Relaxed structures: ZnInGa3

In ZnInGa3, one Zn atom in 5 was replaced by Ag or Cd. All runs used one cell of 25 atoms, in which the atoms and the lattice relaxed.

ZnInGa3 (P1), relaxed in r2SCAN:
25
Lattice="5.7637 -2.8977 -5.8144 -5.8316 2.8977 -5.7497 2.8682 5.8008 -5.7982" pbc="T T T"
Ga 2.782 5.801 -14.876
Ga 1.34 4.351 -13.197
Ga 4.24 4.351 -13.21
Zn 2.798 2.901 -11.571
Zn 8.597 2.903 -11.603
Zn -0.1 5.799 -11.555
In 2.805 0.001 -10.416
In -0.094 2.9 -10.4
In 5.705 2.902 -10.432
In 2.807 5.801 -10.416
Ga 5.712 0.002 -9.11
Ga -2.985 2.899 -9.062
Ga 2.814 2.901 -9.094
Ga -0.084 5.8 -9.078
Ga 4.271 -1.448 -7.431
Ga -1.527 1.449 -7.396
Ga 1.373 1.451 -7.415
Ga 4.272 1.451 -7.428
Ga -4.425 4.348 -7.38
Ga -1.525 4.349 -7.399
Ga 1.374 4.35 -7.412
Ga 4.274 4.352 -7.431
Zn 2.831 0.001 -5.789
Zn -0.067 2.9 -5.773
In 2.84 2.901 -4.634

ZnInGa3 (P1), relaxed in PBEsol:
25
Lattice="5.709 -2.8666 -5.8167 -5.7781 2.8659 -5.7535 2.8511 5.7587 -5.8005" pbc="T T T"
Ga 2.763 5.759 -14.904
Ga 1.333 4.317 -13.203
Ga 4.207 4.322 -13.209
Zn 2.777 2.881 -11.576
Zn 8.526 2.891 -11.607
Zn -0.092 5.752 -11.56
In 2.779 0.005 -10.409
In -0.09 2.876 -10.393
In 5.659 2.887 -10.424
In 2.79 5.758 -10.408
Ga 5.661 0.011 -9.135
Ga -2.957 2.872 -9.087
Ga 2.792 2.882 -9.119
Ga -0.077 5.754 -9.103
Ga 4.231 -1.431 -7.434
Ga -1.513 1.435 -7.392
Ga 1.362 1.441 -7.418
Ga 4.237 1.446 -7.424
Ga -4.382 4.307 -7.376
Ga -1.507 4.312 -7.402
Ga 1.367 4.317 -7.408
Ga 4.243 4.323 -7.434
Zn 2.806 0.004 -5.791
Zn -0.063 2.876 -5.775
In 2.819 2.882 -4.623

Ag substituting for Zn in ZnInGa3 (P1), 1 in 5, relaxed in r2SCAN:
25
Lattice="5.7479 -2.8932 -5.8582 -5.8155 2.8931 -5.7929 2.8574 5.7874 -5.842" pbc="T T T"
Ga 2.747 5.803 -15.004
Ga 4.204 4.332 -13.359
Ga 1.334 4.34 -13.322
Zn 2.755 2.922 -11.652
Zn -0.066 5.759 -11.636
In 2.797 0.001 -10.481
In -0.147 2.893 -10.485
In 5.687 2.946 -10.518
Ga 5.718 -0.015 -9.195
Ga 2.82 2.917 -9.179
Ga -0.102 5.763 -9.162
Ga -2.977 2.893 -9.033
Ga 4.268 -1.469 -7.535
Ga 1.359 1.469 -7.518
Ga 4.281 1.457 -7.534
Ga 1.368 4.341 -7.496
Ga -1.495 1.453 -7.406
Ga -4.44 4.334 -7.39
Ga 4.265 4.313 -7.44
Ga -1.528 4.368 -7.408
Ag 2.824 0 -5.808
Zn -0.04 2.929 -5.81
Zn 2.795 5.752 -5.827
In -0.008 0 -4.66
In 2.83 2.841 -4.676

Ag substituting for Zn in ZnInGa3 (P1), 1 in 5, relaxed in PBEsol:
25
Lattice="5.7096 -2.8677 -5.8478 -5.7772 2.8673 -5.7828 2.841 5.7414 -5.8315" pbc="T T T"
Ga 2.739 5.759 -14.995
Ga 1.327 4.305 -13.305
Ga 4.177 4.301 -13.32
Zn 2.727 2.896 -11.632
Zn -0.053 5.715 -11.616
In 2.778 0.001 -10.452
In -0.141 2.869 -10.454
In 5.65 2.92 -10.487
Ga 5.673 -0.016 -9.196
Ga 2.805 2.886 -9.179
Ga -0.102 5.725 -9.163
Ga -2.957 2.868 -9.044
Ga 4.236 -1.455 -7.507
Ga 4.255 1.443 -7.505
Ga 1.354 1.457 -7.491
Ga 1.361 4.306 -7.488
Ga -1.482 1.443 -7.396
Ga -4.413 4.294 -7.379
Ga -1.52 4.334 -7.397
Ga 4.242 4.277 -7.429
Ag 2.805 0.001 -5.799
Zn -0.041 2.915 -5.801
Zn 2.782 5.697 -5.817
In 2.814 2.823 -4.655
In -0.012 0.001 -4.64

Cd substituting for Zn in ZnInGa3 (P1), 1 in 5, relaxed in r2SCAN:
25
Lattice="5.7978 -2.914 -5.8662 -5.865 2.9135 -5.7996 2.887 5.8378 -5.8495" pbc="T T T"
Ga 2.686 5.884 -15.028
Ga 4.237 4.376 -13.498
Ga 1.351 4.377 -13.296
Zn 2.9 3.022 -11.683
Zn -0.18 5.733 -11.665
In 2.822 0.002 -10.503
In 5.7 2.81 -10.497
In 0.018 2.876 -10.464
In 2.717 5.879 -10.48
In -2.967 5.944 -10.448
Ga 5.859 -0.042 -9.213
Ga 2.877 3.035 -9.196
Ga -0.129 5.721 -9.178
Ga -3.001 2.916 -8.955
Ga 4.299 -1.487 -7.669
Ga 1.378 1.49 -7.652
Ga 4.327 1.466 -7.665
Ga 1.384 4.378 -7.458
Ga -1.546 1.426 -7.358
Ga -1.501 4.362 -7.362
Ga 4.271 4.392 -7.395
Ga -4.436 4.405 -7.342
Zn 5.661 -2.831 -5.866
Cd 2.85 0.001 -5.777
Zn 0.037 2.834 -5.834
